Crystal record: Pb4Zn2Se5Te (P-3m1)

This crystal was derived from Pb4Cd2Se5Te (P-3m1; itself made from PbSe by substitution) by replacing Cd by Zn.

How was it computed?
Our DFT code relaxed the cell in r2SCAN, with our DFT code's soft PAW datasets, plane waves to 500 eV, Gaussian smearing of 0.1 eV. A copy was also relaxed with PBEsol (our DFT code), r2SCAN+SOC (our DFT code) and the machine-learned potential MACE-MPA-0.

Computing times, on virtual CPUs of a shared AMD EPYC server
Method | k-points | One run
r2SCAN (our DFT code) | 8×8×2 | 77 s on 1 CPU
r2SCAN (VASP) | 8×8×2 | not given
PBEsol (our DFT code) | 8×8×2 | 58 s on 1 CPU
r2SCAN+SOC (our DFT code) | 8×8×2 | 3.2 min on 2 CPUs
HSE06 (VASP) | 8×8×2 | not given
MACE-MPA-0 | n/a | under 1 s on 1 CPU
One run is the wall time to compute the 12-atom cell from scratch, at fixed geometry with those k-points, plus any analysis of its bands, orbitals and charges, which differs between methods. HSE06 (VASP) takes its exact exchange from every second k-point along each axis.

A machine-learned potential finds that this structure, once disturbed, distorts and gains at least 51 meV per atom. The density of states is a broadened average over interpolated bands, and can be 20% or more from the value at the Fermi level itself.

Where are the atoms?
The crystal is trigonal, P-3m1 (No. 164), with a = 4.192 Å, c = 20.872 Å. Its sites are Se 2d (2/3, 1/3, 0.3572), 2d (1/3, 2/3, 0.1781), 1a (0, 0, 0); Zn 2d (1/3, 2/3, 0.4224); Te 1b (0, 0, 1/2); Pb 2c (0, 0, 0.2672), 2d (2/3, 1/3, 0.0891).

What is known of its stability?
At 0 K, PBEsol finds a vibration that is very soft or unstable.

What does the calculation predict?
Formation energy (eV/atom): r2SCAN gives −0.549, PBEsol gives −0.430, r2SCAN+SOC gives −0.477, MACE-MPA-0 gives −0.457
Volume per atom (Å³): r2SCAN gives 26.47, PBEsol gives 25.54, r2SCAN+SOC gives 26.37, MACE-MPA-0 gives 27.04
Bulk modulus (GPa): PBEsol gives 58, MACE-MPA-0 gives 48
Density of states within 0.4 eV of E_F (states/eV per atom): r2SCAN gives 0.04, PBEsol gives 0.09, r2SCAN+SOC gives 0.08
Shear modulus (GPa): PBEsol gives 22, MACE-MPA-0 gives 10
Debye temperature from elasticity (K): PBEsol gives 189, MACE-MPA-0 gives 126

It has no band gap in r2SCAN.